Relaxed structures: CrNbCSi

Biaxial strain was applied to CrNbCSi in the (0001) plane. Positive strain is tensile. Indices refer to the conventional cell of the ordered crystal (R3m). The atoms and the rest of the lattice relaxed, so that the only stress is the imposed one.

CrNbCSi (R3m), -0.8% biaxial strain in the (0001) plane, spin-polarized, relaxed in PBEsol (VASP):
{"group": "R3m", "cell": {"a": 2.946, "c": 19.29}, "sites": [["C", "3a", 0, 0, 0.2405], ["Cr", "3a", 0, 0, 0.5256], ["Nb", "3a", 0, 0, 0.9765], ["Si", "3a", 0, 0, 0.7574]]}

CrNbCSi (R3m), -1.6% biaxial strain in the (0001) plane, spin-polarized, relaxed in PBEsol (VASP):
{"group": "R3m", "cell": {"a": 2.922, "c": 19.421}, "sites": [["C", "3a", 0, 0, 0.7595], ["Cr", "3a", 0, 0, 0.4746], ["Nb", "3a", 0, 0, 0.0232], ["Si", "3a", 0, 0, 0.2427]]}

CrNbCSi (R3m), -2.4% biaxial strain in the (0001) plane, spin-polarized, relaxed in PBEsol (VASP):
{"group": "R3m", "cell": {"a": 2.898, "c": 19.551}, "sites": [["C", "3a", 0, 0, 0.2405], ["Cr", "3a", 0, 0, 0.525], ["Nb", "3a", 0, 0, 0.9771], ["Si", "3a", 0, 0, 0.7573]]}

CrNbCSi (R3m), -2.4% biaxial strain in the (0001) plane, other dimensions held, spin-polarized, relaxed in PBEsol (VASP):
{"group": "R3m", "cell": {"a": 2.898, "c": 19.156}, "sites": [["C", "3a", 0, 0, 0.2404], ["Cr", "3a", 0, 0, 0.5245], ["Nb", "3a", 0, 0, 0.9774], ["Si", "3a", 0, 0, 0.7577]]}
